Relaxed structures: Si

One point defect at a time was put into strained Si: Si vacancy; Cu interstitial; F interstitial. The perfect cell has 32 atoms. Its lattice was held, and the atoms relaxed.

Si (I41/amd), under -0.8% of biaxial strain in the (001) plane, relaxed in PBEsol (VASP):
{"group": "I4_1/amd", "origin": 2, "cell": {"a": 3.822, "c": 5.46}, "sites": [["Si", "4a", 0, 0.25, 0.875]]}

A neutral Si vacancy in Si (I41/amd), under -0.8% of biaxial strain in the (001) plane, 32-atom cell, relaxed in PBEsol (VASP):
{"group": "I-42m", "cell": {"a": 10.811, "c": 10.919}, "sites": [["Si", "2b", 0, 0, 0.5], ["Si", "4c", 0, 0.5, 0], ["Si", "8i", 0.0938, 0.0938, 0.8677], ["Si", "8i", 0.1353, 0.1353, 0.3838], ["Si", "8i", 0.2287, 0.2287, 0.998], ["Si", "16j", 0.0001, 0.247, 0.2567], ["Si", "16j", 0.1221, 0.3693, 0.1253]]}

A neutral Cu interstitial in Si (I41/amd), under -0.8% of biaxial strain in the (001) plane, 32-atom cell, relaxed in PBEsol (VASP):
{"group": "I-42m", "cell": {"a": 10.811, "c": 10.919}, "sites": [["Cu", "2a", 0, 0, 0], ["Si", "4d", 0, 0.5, 0.25], ["Si", "4e", 0, 0, 0.2507], ["Si", "8f", 0, 0.2506, 0], ["Si", "8g", 0, 0.2501, 0.5], ["Si", "8i", 0.1246, 0.1246, 0.6244], ["Si", "8i", 0.1288, 0.1288, 0.1289], ["Si", "8i", 0.2466, 0.2466, 0.7534], ["Si", "16j", 0.1244, 0.3755, 0.3754]]}

A neutral F interstitial in Si (I41/amd), under -0.8% of biaxial strain in the (001) plane, 32-atom cell, relaxed in PBEsol (VASP):
{"group": "C2", "cell": {"a": 10.919, "b": 15.29, "c": 9.394, "beta": 125.53}, "sites": [["F", "2b", 0, 0.0192, 0.5], ["Si", "4c", 0.0004, 0.0009, 0.6869], ["Si", "4c", 0.0005, 0.7488, 0.6255], ["Si", "4c", 0.0007, 0.2489, 0.6259], ["Si", "4c", 0.002, 0.4999, 0.3777], ["Si", "4c", 0.1231, 0.3745, 0.3745], ["Si", "4c", 0.1246, 0.3742, 0.1251], ["Si", "4c", 0.1252, 0.6252, 0.1244], ["Si", "4c", 0.1253, 0.6242, 0.3751], ["Si", "4c", 0.1254, 0.8744, 0.1233], ["Si", "4c", 0.1278, 0.1276, 0.1165], ["Si", "4c", 0.1291, 0.8705, 0.3743], ["Si", "4c", 0.1313, 0.1304, 0.3651], ["Si", "4c", 0.24, 0.4993, 0.11], ["Si", "4c", 0.2466, 0.4998, 0.867], ["Si", "4c", 0.2477, 0.7521, 0.8774], ["Si", "4c", 0.25, 0.7501, 0.1262]]}
